Relaxed structures: Mg3RuO6

In Mg3RuO6, one Ru atom in 4 (site 2 of 2) was replaced by Mn, Fe or Os. All runs used one cell of 40 atoms, in which the atoms and the lattice relaxed.

Mg3RuO6 (R-3), spin-polarized, relaxed in r2SCAN:
{"group": "R-3", "cell": {"a": 8.557, "c": 10.107}, "sites": [["Mg", "18f", 0.0414, 0.2671, 0.2052], ["O", "18f", 0.0218, 0.1869, 0.8845], ["O", "18f", 0.0228, 0.1974, 0.3977], ["Ru", "3a", 0, 0, 0], ["Ru", "3b", 0, 0, 0.5]]}

Mg3RuO6 (R-3), spin-polarized, relaxed in PBEsol:
{"group": "R-3", "cell": {"a": 8.562, "c": 10.094}, "sites": [["Mg", "18f", 0.0424, 0.2681, 0.2048], ["O", "18f", 0.0224, 0.1972, 0.3976], ["O", "18f", 0.0225, 0.1872, 0.8852], ["Ru", "3a", 0, 0, 0], ["Ru", "3b", 0, 0, 0.5]]}

Mn substituting for Ru (site 2 of 2) in Mg3RuO6 (R-3), 1 in 4, spin-polarized, relaxed in r2SCAN:
{"group": "R-3", "cell": {"a": 8.537, "c": 20.069}, "sites": [["Mg", "18f", 0.0402, 0.2634, 0.1452], ["Mg", "18f", 0.0517, 0.281, 0.6483], ["Mn", "3a", 0, 0, 0], ["O", "18f", 0.0178, 0.1938, 0.5516], ["O", "18f", 0.0218, 0.1864, 0.8075], ["O", "18f", 0.0229, 0.1981, 0.0503], ["O", "18f", 0.0256, 0.1881, 0.3063], ["Ru", "3b", 0, 0, 0.5], ["Ru", "6c", 0, 0, 0.2509]]}

Mn substituting for Ru (site 2 of 2) in Mg3RuO6 (R-3), 1 in 4, spin-polarized, relaxed in PBEsol:
{"group": "R-3", "cell": {"a": 8.531, "c": 20.075}, "sites": [["Mg", "18f", 0.0412, 0.2641, 0.1455], ["Mg", "18f", 0.0516, 0.2807, 0.6482], ["Mn", "3a", 0, 0, 0], ["O", "18f", 0.0194, 0.195, 0.5516], ["O", "18f", 0.0217, 0.1948, 0.0503], ["O", "18f", 0.0224, 0.1871, 0.8069], ["O", "18f", 0.0252, 0.1883, 0.3067], ["Ru", "3b", 0, 0, 0.5], ["Ru", "6c", 0, 0, 0.2511]]}

Fe substituting for Ru (site 2 of 2) in Mg3RuO6 (R-3), 1 in 4, spin-polarized, relaxed in r2SCAN:
{"group": "R-3", "cell": {"a": 8.522, "c": 20.125}, "sites": [["Fe", "3a", 0, 0, 0], ["Mg", "18f", 0.0393, 0.2612, 0.1453], ["Mg", "18f", 0.0507, 0.2798, 0.6481], ["O", "18f", 0.0217, 0.1871, 0.8071], ["O", "18f", 0.0224, 0.1958, 0.5516], ["O", "18f", 0.0235, 0.1944, 0.0498], ["O", "18f", 0.0244, 0.1881, 0.3072], ["Ru", "3b", 0, 0, 0.5], ["Ru", "6c", 0, 0, 0.2515]]}

Fe substituting for Ru (site 2 of 2) in Mg3RuO6 (R-3), 1 in 4, spin-polarized, relaxed in PBEsol:
{"group": "R-3", "cell": {"a": 8.525, "c": 20.104}, "sites": [["Fe", "3a", 0, 0, 0], ["Mg", "18f", 0.0408, 0.2628, 0.1456], ["Mg", "18f", 0.0512, 0.2802, 0.6481], ["O", "18f", 0.022, 0.1962, 0.5516], ["O", "18f", 0.0222, 0.1933, 0.0499], ["O", "18f", 0.0227, 0.1875, 0.8066], ["O", "18f", 0.0248, 0.1884, 0.3071], ["Ru", "3b", 0, 0, 0.5], ["Ru", "6c", 0, 0, 0.2515]]}

Os substituting for Ru (site 2 of 2) in Mg3RuO6 (R-3), 1 in 4, spin-polarized, relaxed in r2SCAN:
{"group": "R-3", "cell": {"a": 8.568, "c": 20.399}, "sites": [["Mg", "18f", 0.0303, 0.2529, 0.6448], ["Mg", "18f", 0.0425, 0.2693, 0.1497], ["O", "18f", 0.0164, 0.1857, 0.3102], ["O", "18f", 0.023, 0.1889, 0.0514], ["O", "18f", 0.0232, 0.1878, 0.8067], ["O", "18f", 0.0296, 0.2034, 0.5503], ["Os", "3a", 0, 0, 0], ["Ru", "3b", 0, 0, 0.5], ["Ru", "6c", 0, 0, 0.2504]]}

Os substituting for Ru (site 2 of 2) in Mg3RuO6 (R-3), 1 in 4, spin-polarized, relaxed in PBEsol:
{"group": "R-3", "cell": {"a": 8.573, "c": 20.336}, "sites": [["Mg", "18f", 0.0325, 0.2555, 0.6455], ["Mg", "18f", 0.0431, 0.27, 0.1496], ["O", "18f", 0.0177, 0.186, 0.3094], ["O", "18f", 0.022, 0.19, 0.0515], ["O", "18f", 0.0233, 0.1879, 0.8067], ["O", "18f", 0.0284, 0.2024, 0.5505], ["Os", "3a", 0, 0, 0], ["Ru", "3b", 0, 0, 0.5], ["Ru", "6c", 0, 0, 0.2502]]}
